Relaxed structures: CaLaGa4

Superlattices of CaLaGa4 and MgLaGa4 were built with (001) interfaces. Each has n planes of Ca and then n of Mg, and n was varied. Each stands free: its atoms and lattice relaxed, so the two kinds of layer share one in-plane lattice. The two pure crystals are given unstrained, in the same structure.

CaLaGa4 (F-43m), relaxed in HSE12:
{"group": "F-43m", "cell": {"a": 8.001}, "sites": [["Ca", "4a", 0, 0, 0], ["Ga", "16e", 0.1249, 0.1249, 0.6249], ["La", "4c", 0.25, 0.25, 0.25]]}

CaMgLa2Ga8 (P-4m2), 1 + 1 superlattice, relaxed in PBEsol:
{"group": "P-4m2", "cell": {"a": 5.609, "c": 7.756}, "sites": [["Ca", "1c", 0.5, 0.5, 0.5], ["Ga", "4j", 0, 0.2493, 0.3745], ["Ga", "4k", 0.2562, 0.5, 0.132], ["La", "2g", 0, 0.5, 0.7676], ["Mg", "1a", 0, 0, 0]]}

CaMgLa2Ga8 (P-4m2), 1 + 1 superlattice, relaxed in r2SCAN+SOC:
{"group": "P-4m2", "cell": {"a": 5.677, "c": 7.769}, "sites": [["Ca", "1c", 0.5, 0.5, 0.5], ["Ga", "4j", 0, 0.2471, 0.3705], ["Ga", "4k", 0.2586, 0.5, 0.1336], ["La", "2g", 0, 0.5, 0.7674], ["Mg", "1a", 0, 0, 0]]}

CaMgLa2Ga8 (P-4m2), 1 + 1 superlattice, relaxed in HSE06:
{"group": "P-4m2", "cell": {"a": 5.71, "c": 7.807}, "sites": [["Ca", "1c", 0.5, 0.5, 0.5], ["Ga", "4j", 0, 0.247, 0.3707], ["Ga", "4k", 0.2601, 0.5, 0.1355], ["La", "2g", 0, 0.5, 0.7718], ["Mg", "1a", 0, 0, 0]]}

CaMgLa2Ga8 (P-4m2), 1 + 1 superlattice, relaxed in HSE12:
{"group": "P-4m2", "cell": {"a": 5.712, "c": 7.785}, "sites": [["Ca", "1c", 0.5, 0.5, 0.5], ["Ga", "4j", 0, 0.2465, 0.3696], ["Ga", "4k", 0.2612, 0.5, 0.1363], ["La", "2g", 0, 0.5, 0.7723], ["Mg", "1a", 0, 0, 0]]}

CaMgLa2Ga8 (P-4m2), 2 + 2 superlattice, relaxed in r2SCAN:
{"group": "P-4m2", "cell": {"a": 5.75, "c": 15.175}, "sites": [["Ca", "2g", 0, 0.5, 0.8732], ["Ga", "4j", 0, 0.2533, 0.0627], ["Ga", "4j", 0, 0.2691, 0.5493], ["Ga", "4k", 0.2397, 0.5, 0.6893], ["Ga", "4k", 0.2405, 0.5, 0.1964], ["La", "1b", 0.5, 0.5, 0], ["La", "1c", 0.5, 0.5, 0.5], ["La", "2e", 0, 0, 0.262], ["Mg", "2g", 0, 0.5, 0.3761]]}

CaMgLa2Ga8 (P-4m2), 2 + 2 superlattice, relaxed in PBEsol:
{"group": "P-4m2", "cell": {"a": 5.66, "c": 15.233}, "sites": [["Ca", "2g", 0, 0.5, 0.8726], ["Ga", "4j", 0, 0.2518, 0.0627], ["Ga", "4j", 0, 0.264, 0.554], ["Ga", "4k", 0.2425, 0.5, 0.1934], ["Ga", "4k", 0.244, 0.5, 0.6885], ["La", "1b", 0.5, 0.5, 0], ["La", "1c", 0.5, 0.5, 0.5], ["La", "2e", 0, 0, 0.2593], ["Mg", "2g", 0, 0.5, 0.3777]]}

CaMgLa2Ga8 (P-4m2), 2 + 2 superlattice, relaxed in r2SCAN+SOC:
{"group": "P-4m2", "cell": {"a": 5.748, "c": 15.177}, "sites": [["Ca", "2g", 0, 0.5, 0.8732], ["Ga", "4j", 0, 0.2533, 0.0627], ["Ga", "4j", 0, 0.2691, 0.5494], ["Ga", "4k", 0.2398, 0.5, 0.6892], ["Ga", "4k", 0.2405, 0.5, 0.1964], ["La", "1b", 0.5, 0.5, 0], ["La", "1c", 0.5, 0.5, 0.5], ["La", "2e", 0, 0, 0.2619], ["Mg", "2g", 0, 0.5, 0.3761]]}

CaMgLa2Ga8 (P-4m2), 2 + 2 superlattice, relaxed in HSE06:
{"group": "P-4m2", "cell": {"a": 5.774, "c": 15.272}, "sites": [["Ca", "2g", 0, 0.5, 0.8731], ["Ga", "4j", 0, 0.2537, 0.0626], ["Ga", "4j", 0, 0.2694, 0.5491], ["Ga", "4k", 0.2396, 0.5, 0.6893], ["Ga", "4k", 0.2405, 0.5, 0.1963], ["La", "1b", 0.5, 0.5, 0], ["La", "1c", 0.5, 0.5, 0.5], ["La", "2e", 0, 0, 0.2623], ["Mg", "2g", 0, 0.5, 0.3761]]}

CaMgLa2Ga8 (P-4m2), 2 + 2 superlattice, relaxed in HSE12:
{"group": "P-4m2", "cell": {"a": 5.774, "c": 15.24}, "sites": [["Ca", "2g", 0, 0.5, 0.8733], ["Ga", "4j", 0, 0.2542, 0.0624], ["Ga", "4j", 0, 0.2701, 0.5484], ["Ga", "4k", 0.2387, 0.5, 0.6895], ["Ga", "4k", 0.2402, 0.5, 0.1968], ["La", "1b", 0.5, 0.5, 0], ["La", "1c", 0.5, 0.5, 0.5], ["La", "2e", 0, 0, 0.2625], ["Mg", "2g", 0, 0.5, 0.3758]]}

MgLaGa4 (F-43m), unstable to distortion according to a learned potential, relaxed in PBEsol:
{"group": "F-43m", "cell": {"a": 7.845}, "sites": [["Ga", "16e", 0.125, 0.125, 0.625], ["La", "4c", 0.25, 0.25, 0.25], ["Mg", "4a", 0, 0, 0]]}

MgLaGa4 (F-43m), unstable to distortion according to a learned potential, relaxed in r2SCAN+SOC:
{"group": "F-43m", "cell": {"a": 7.898}, "sites": [["Ga", "16e", 0.1252, 0.1252, 0.6252], ["La", "4c", 0.25, 0.25, 0.25], ["Mg", "4a", 0, 0, 0]]}

MgLaGa4 (F-43m), unstable to distortion according to a learned potential, relaxed in HSE06:
{"group": "F-43m", "cell": {"a": 7.94}, "sites": [["Ga", "16e", 0.1251, 0.1251, 0.6251], ["La", "4c", 0.25, 0.25, 0.25], ["Mg", "4a", 0, 0, 0]]}

MgLaGa4 (F-43m), unstable to distortion according to a learned potential, relaxed in HSE12:
{"group": "F-43m", "cell": {"a": 7.932}, "sites": [["Ga", "16e", 0.1251, 0.1251, 0.6251], ["La", "4c", 0.25, 0.25, 0.25], ["Mg", "4a", 0, 0, 0]]}
